Crystal record: ZnSnCu2O4 (I4mm)

This crystal was modelled from MgSnGe2O4 (Cm; itself made from SnO by substitution) by replacing Mg by Zn, then replacing Ge by Cu.

Method
The geometry is from rev-vdW-DF2 (VASP, 520 eV cutoff) under symmetry constraints.

Computing times, on virtual CPUs of a shared server
Method | k-points | One run
rev-vdW-DF2 (VASP) | 10×10×10 | 3.4 min on 16 CPUs
r2SCAN (VASP) | 10×10×10 | 4.8 min on 6 CPUs
One run is the wall time to compute the 8-atom cell from scratch, at fixed geometry with those k-points, plus any analysis of its bands, orbitals and charges, which differs between methods.

A machine-learned potential finds that this structure, once disturbed, distorts and gains at least 39 meV per atom. The density of states is a broadened average over interpolated bands, and can be 20% or more from the value at the Fermi level itself.

Structure
The crystal is tetragonal, I4mm (No. 107), with a = 3.860 Å, c = 15.622 Å. Its sites are O 4b (0, 1/2, 0.1032), 4b (0, 1/2, 0.3794); Zn 2a (0, 0, 0.4118); Cu 2a (0, 0, 0.5823), 2a (0, 0, 0.8613); Sn 2a (0, 0, 0.1793).

Properties
Property | rev-vdW-DF2
Formation energy (eV/atom) | −0.910
Volume per atom (Å³) | 14.55
Density of states at E_F (states/eV per atom) | 0.30

It has no band gap in rev-vdW-DF2, and the states at the Fermi level are mainly Cu d and O p.